Orthorhombic Mg2Pr3NiSn4 from first principles

The starting structure is that of Ce3RuSn6 (Cmcm), with Ce replaced by Pr, Ru replaced by Ni, and the Sn on one of its sites replaced by Mg.

Method
VASP relaxed the atoms and the lattice in PBE, with PBE PAW potentials (Mg, Ni_pv, Sn_d, Pr_3), a 520 eV cutoff, Gaussian smearing of 0.1 eV and 6×6×2 k-points along the computed cell's own vectors. The spins are collinear and spin–orbit coupling is left out, so no moment has an orbital part. An atom's moment is the part within a sphere round it, so the atoms' moments needn't add up to the cell's.

Computing times, on virtual CPUs of a shared server
Method | k-points | Work | Runs | Total CPU time
PBE (VASP) | 6×6×2 | 1 cell of 20 atoms, relaxed | 4 | 9.2 h
A total includes any relaxation, mostly from another method's geometry, and further runs for band edges, spin states, other properties or references, whose cells and meshes can differ.

The 4f electrons of Pr are frozen in the core, as in Pr³⁺, so no computed moment includes theirs. By Hund's rules the free ion has 3.2 μB, from spin and orbit together, and a crystal's field can lower that. The PBE formation energy is against the pure elements, each relaxed by the same method, and has no fitted corrections. In a test on known compounds, such values lay typically 0.05 eV per atom from measured enthalpies, and over 0.18 in one case of ten. It doesn't show whether the crystal is stable against other compounds.

Structure
The crystal is orthorhombic, Cmcm (No. 63), with a = 4.610 Å, b = 16.546 Å, c = 13.645 Å. These and the sites are of the conventional cell, and the computed one has 20 atoms.

Element | Site | Position | Spin moment in PBE, without the 4f electrons of Pr (μB)
Mg | 8f | 0, 0.2453, 0.0733 | 0.00
Ni | 4c | 0, 0.1882, 1/4 | 0.00
Sn | 8f | 0, 0.0846, 0.5738 | 0.00
Sn | 4c | 0, 0.0344, 1/4 | 0.00
Sn | 4c | 0, 0.2497, 3/4 | 0.00
Pr | 4c | 0, 0.3890, 1/4 | 0.00
Pr | 8f | 0, 0.5881, 0.0967 | 0.00

Results
Net spin moment of the 20-atom cell, without the 4f electrons of Pr: PBE gives 0.00 μB
Formation energy: PBE gives −0.538 eV/atom
Volume: PBE gives 26.02 Å³ per atom

In PBE the state given has no atom with a moment of 0.1 μB or more, and no gap or one of under 0.1 eV. Its spins started with sizes of 1.5 μB on Ni. The crystal was first relaxed from a start with parallel spins, and one other pattern of signs was then tried at that geometry. That ended with much the same moments as the first. An order that wasn't tried may lie lower. The relaxation kept the symmetry of the atoms and their starting spins. Any distortions of under 0.02 Å were then averaged out.